Pd7Tl (I4/mmm)

Pd7Tl was built from Pd7In (I4/mmm) by replacing In by Tl.

Method
Structure relaxed by r2SCAN in the program VASP. Relaxed separately: PBEsol (GPAW), the machine-learned potential PET-OMAD-S and SOGGA (VASP).

Computing times, on virtual CPUs of a shared Intel Xeon server
Method | k-points | One run
r2SCAN (VASP) | 10×10×10 | not given
r2SCAN (GPAW) | 10×10×10 | 28 min on 8 CPUs
PBEsol (GPAW) | 10×10×10 | 6.9 min on 8 CPUs
SOGGA (VASP) | 10×10×10 | not given
SCAN (VASP) | 10×10×10 | not given
PET-OMAD-S | n/a | under 1 s on 1 CPU
One run is the wall time to compute the 8-atom cell from scratch, at fixed geometry with those k-points, plus any analysis of its bands, orbitals and charges, which differs between methods.

SOGGA is a GGA for solids, which keeps the gradient expansion to second order. The density of states is a broadened average over interpolated bands, and can be 20% or more from the value at the Fermi level itself.

Structure
{"space_group": "I4/mmm (No. 139)", "abc_angstrom": [3.979, 3.979, 15.936], "angles": [90, 90, 90], "sites": [["Pd", "2a", 0, 0, 0], ["Pd", "4e", 0, 0, 0.2497], ["Pd", "8g", 0, 0.5, 0.1284], ["Tl", "2b", 0, 0, 0.5]]}

Properties
Method | Formation energy (eV/atom) | Volume per atom (Å³) | Bulk modulus (GPa) | Density of states at E_F (states/eV per atom)
r2SCAN | −0.111 | 15.77 | n/a | 1.32
PBEsol | −0.109 | 15.33 | n/a | 1.38
PET-OMAD-S | −0.100 | 15.28 | 171 | n/a
SOGGA | −0.109 | 15.11 | n/a | 1.37

It has no band gap in r2SCAN, and the states at the Fermi level are mainly Pd d.

Stability
At 0 K, PET-OMAD-S finds no imaginary vibration in a supercell of 32 atoms.